CuAg5Al9 (C2)

CuAg5Al9 was derived from Ag2Al3 (C2/m) by replacing 16.7% of the Ag by Cu in an ordered pattern.

Structure relaxed by r2SCAN in the program VASP. Relaxed separately: PBEsol (VASP) and the machine-learned potential PET-OMAD-S.

Computing times, on virtual CPUs of a shared Intel Xeon server
Method | k-points | One run
r2SCAN (VASP) | 10×7×10 | 8.3 min on 16 CPUs
PBEsol (VASP) | 10×7×10 | 3.6 min on 8 CPUs
PET-OMAD-S | n/a | under 1 s on 1 CPU
One run is the wall time to compute the 15-atom cell from scratch, at fixed geometry with those k-points, plus any analysis of its bands, orbitals and charges, which differs between methods.

The density of states is a broadened average over interpolated bands, and can be 20% or more from the value at the Fermi level itself. The k-mesh alone changes the proportions of a cell here by 1.4%, so axial ratios and single lattice constants are uncertain by about that much.

data_CuAg5Al9
_symmetry_space_group_name_H-M 'C2'
_symmetry_Int_Tables_number 5
_cell_length_a 4.868
_cell_length_b 13.711
_cell_length_c 7.175
_cell_angle_alpha 90
_cell_angle_beta 94.48
_cell_angle_gamma 90
loop_
_atom_site_label
_atom_site_fract_x
_atom_site_fract_y
_atom_site_fract_z
Al1 0 0.0029 0
Al2 0.3336 0.0004 0.6654
Al3 0 0.3981 0
Al4 0.1658 0.9003 0.334
Al5 0.1646 0.1021 0.3244
Al6 0 0.603 0
Cu1 0 0.1901 0
Ag1 0.3291 0.1953 0.6658
Ag2 0.164 0.3036 0.325
Ag3 0 0.8023 0

At 0 K, PET-OMAD-S finds no imaginary vibration in a supercell of 30 atoms. Its r2SCAN energy of mixing from Ag2Al3 and Cu2Al3 in the Immm structure is +12 meV/atom.

Property | Method and value
Formation energy (eV/atom) | r2SCAN gives −0.018, PBEsol gives −0.058, PET-OMAD-S gives −0.067
Volume per atom (Å³) | r2SCAN gives 15.91, PBEsol gives 15.81, PET-OMAD-S gives 15.79
Bulk modulus (GPa) | PET-OMAD-S gives 98
Density of states within 0.4 eV of E_F (states/eV per atom) | r2SCAN gives 0.31, PBEsol gives 0.33

It has no band gap in r2SCAN.